Relaxed structures: CsPb2Cl5

Hydrostatic pressure was applied to CsPb2Cl5. The atoms and the lattice relaxed at each pressure.

CsPb2Cl5 (I4/mcm), relaxed in PBEsol (GPAW):
{"group": "I4/mcm", "cell": {"a": 8.005, "c": 14.763}, "sites": [["Cl", "4c", 0, 0, 0], ["Cl", "16l", 0.153, 0.347, 0.3757], ["Cs", "4a", 0, 0, 0.25], ["Pb", "8h", 0.1641, 0.3359, 0]]}

CsPb2Cl5 (I4/mcm), at 1 GPa, relaxed in PBEsol (GPAW):
{"group": "I4/mcm", "cell": {"a": 7.948, "c": 14.177}, "sites": [["Cl", "4c", 0, 0, 0], ["Cl", "16l", 0.1518, 0.3482, 0.3711], ["Cs", "4a", 0, 0, 0.25], ["Pb", "8h", 0.1626, 0.3374, 0]]}

CsPb2Cl5 (I4/mcm), at 2 GPa, relaxed in PBEsol (GPAW):
{"group": "I4/mcm", "cell": {"a": 7.9, "c": 13.773}, "sites": [["Cl", "4c", 0, 0, 0], ["Cl", "16l", 0.1509, 0.3491, 0.3678], ["Cs", "4a", 0, 0, 0.25], ["Pb", "8h", 0.1616, 0.3384, 0]]}

CsPb2Cl5 (I4/mcm), at 3 GPa, relaxed in PBEsol (GPAW):
{"group": "I4/mcm", "cell": {"a": 7.858, "c": 13.476}, "sites": [["Cl", "4c", 0, 0, 0], ["Cl", "16l", 0.1503, 0.3497, 0.3652], ["Cs", "4a", 0, 0, 0.25], ["Pb", "8h", 0.1609, 0.3391, 0]]}
